Relaxed structures: HfTiN2

Films of HfTiN2 with (10-10) faces were cut to different thicknesses. Each has the bulk's composition, and bare surfaces. The in-plane lattice was held at the bulk's, and all atoms relaxed.

HfTiN2 (P-3m1), relaxed in PBEsol (Quantum ESPRESSO):
{"group": "P-3m1", "cell": {"a": 3.04, "c": 5.379}, "sites": [["Hf", "1a", 0, 0, 0], ["N", "2d", "1/3", "2/3", 0.737], ["Ti", "1b", 0, 0, 0.5]]}

The (10-10) surface of HfTiN2 (P-3m1), 5.3 Å film, relaxed in PBEsol (Quantum ESPRESSO):
8
Lattice="3.0401 0 0 0 5.3796 0 0 0 17.3902" pbc="T T F"
N 0 3.939 6.788
Hf 1.52 5.314 7.319
Ti 1.52 2.748 7.445
N 0 1.358 8.258
N 1.52 4.022 9.132
Ti 0 2.631 9.945
Hf 0 0.065 10.071
N 1.52 1.441 10.602

The (10-10) surface of HfTiN2 (P-3m1), 7.9 Å film, relaxed in PBEsol (Quantum ESPRESSO):
12
Lattice="3.0401 0 0 0 5.3796 0 0 0 20.0244" pbc="T T F"
N 0 3.937 6.778
Hf 1.52 5.313 7.287
Ti 1.52 2.733 7.453
N 0 1.367 8.26
N 1.52 3.995 9.135
Hf 0 0 10.012
Ti 0 2.69 10.012
N 1.52 1.385 10.89
N 0 4.012 11.764
Ti 1.52 2.646 12.571
Hf 1.52 0.067 12.737
N 0 1.442 13.246

The (10-10) surface of HfTiN2 (P-3m1), 10.5 Å film, relaxed in PBEsol (Quantum ESPRESSO):
16
Lattice="3.0401 0 0 0 5.3796 0 0 0 22.6585" pbc="T T F"
N 0 3.931 6.762
Hf 1.52 5.304 7.285
Ti 1.52 2.73 7.437
N 0 1.366 8.259
N 1.52 3.987 9.126
Ti 0 2.674 10.003
Hf 0 5.378 9.99
N 1.52 1.404 10.885
N 0 3.976 11.774
Hf 1.52 0.001 12.668
Ti 1.52 2.705 12.655
N 0 1.392 13.533
N 1.52 4.013 14.399
Ti 0 2.65 15.222
Hf 0 0.075 15.373
N 1.52 1.449 15.897
